Relaxed structures: CsPbI3

A uniaxial stress strained CsPbI3 along [100]. Positive strain is tensile. The atoms and the rest of the lattice relaxed, so that the only stress is the imposed one.

CsPbI3 (I4/mcm), relaxed in AM05 (SIESTA):
{"group": "I4/mcm", "cell": {"a": 8.721, "c": 12.868}, "sites": [["Cs", "4b", 0, 0.5, 0.25], ["I", "4a", 0, 0, 0.25], ["I", "8h", 0.181, 0.319, 0.5], ["Pb", "4c", 0, 0, 0]]}

CsPbI3 (I4/mcm), +1.2% uniaxial strain along [100], relaxed in PBEsol (GPAW):
{"group": "Ibam", "cell": {"a": 8.54, "b": 8.715, "c": 12.684}, "sites": [["Cs", "4b", 0, 0.5, 0.25], ["I", "4a", 0, 0, 0.25], ["I", "8j", 0.1813, 0.3161, 0.5], ["Pb", "4c", 0, 0, 0]]}

CsPbI3 (I4/mcm), +1.2% uniaxial strain along [100], relaxed in AM05 (SIESTA):
{"group": "Ibam", "cell": {"a": 8.651, "b": 8.826, "c": 12.856}, "sites": [["Cs", "4b", 0, 0.5, 0.25], ["I", "4a", 0, 0, 0.25], ["I", "8j", 0.1805, 0.3171, 0.5], ["Pb", "4c", 0, 0, 0]]}

CsPbI3 (I4/mcm), +2.4% uniaxial strain along [100], relaxed in PBEsol (GPAW):
{"group": "Ibam", "cell": {"a": 8.47, "b": 8.818, "c": 12.674}, "sites": [["Cs", "4b", 0, 0.5, 0.25], ["I", "4a", 0, 0, 0.25], ["I", "8j", 0.1808, 0.3143, 0], ["Pb", "4c", 0, 0, 0]]}

CsPbI3 (I4/mcm), +2.4% uniaxial strain along [100], relaxed in AM05 (SIESTA):
{"group": "Ibam", "cell": {"a": 8.583, "b": 8.93, "c": 12.844}, "sites": [["Cs", "4b", 0, 0.5, 0.25], ["I", "4a", 0, 0, 0.25], ["I", "8j", 0.18, 0.3153, 0], ["Pb", "4c", 0, 0, 0]]}

CsPbI3 (I4/mcm), +3.6% uniaxial strain along [100], relaxed in PBEsol (GPAW):
{"group": "Ibam", "cell": {"a": 8.404, "b": 8.921, "c": 12.663}, "sites": [["Cs", "4b", 0, 0.5, 0.25], ["I", "4a", 0, 0, 0.25], ["I", "8j", 0.1802, 0.3126, 0], ["Pb", "4c", 0, 0, 0]]}

CsPbI3 (I4/mcm), +3.6% uniaxial strain along [100], relaxed in AM05 (SIESTA):
{"group": "Ibam", "cell": {"a": 8.518, "b": 9.035, "c": 12.832}, "sites": [["Cs", "4b", 0, 0.5, 0.25], ["I", "4a", 0, 0, 0.25], ["I", "8j", 0.1795, 0.3136, 0], ["Pb", "4c", 0, 0, 0]]}

CsPbI3 (I4/mcm), +3.6% uniaxial strain along [100], other dimensions held, relaxed in PBEsol (GPAW):
{"group": "Ibam", "cell": {"a": 8.611, "b": 8.921, "c": 12.694}, "sites": [["Cs", "4b", 0, 0.5, 0.25], ["I", "4a", 0, 0, 0.25], ["I", "8j", 0.1862, 0.3099, 0], ["Pb", "4c", 0, 0, 0]]}

CsPbI3 (I4/mcm), +3.6% uniaxial strain along [100], other dimensions held, relaxed in AM05 (SIESTA):
{"group": "Ibam", "cell": {"a": 8.721, "b": 9.035, "c": 12.868}, "sites": [["Cs", "4b", 0, 0.5, 0.25], ["I", "4a", 0, 0, 0.25], ["I", "8j", 0.1852, 0.311, 0], ["Pb", "4c", 0, 0, 0]]}
